Relaxed structures: VPtSe2Te2

In VPtSe2Te2, every V atom was replaced by Ti, Nb or Ta. Each began in the structure of VPtSe2Te2, and the atoms and the lattice relaxed within its symmetry.

NbPtSe2Te2 (Pm), held on the lattice of VPtSe2Te2, relaxed in PBE+D3(BJ) (VASP):
{"group": "Pm", "cell": {"a": 5.778, "b": 3.738, "c": 6.088, "beta": 90.84}, "sites": [["Nb", "1b", 0.0256, 0.5, 0.5602], ["Pt", "1a", 0.0076, 0, 0.9515], ["Se", "1a", 0.3273, 0, 0.6335], ["Se", "1b", 0.2125, 0.5, 0.1633], ["Te", "1a", 0.7346, 0, 0.3383], ["Te", "1b", 0.6925, 0.5, 0.8532]]}
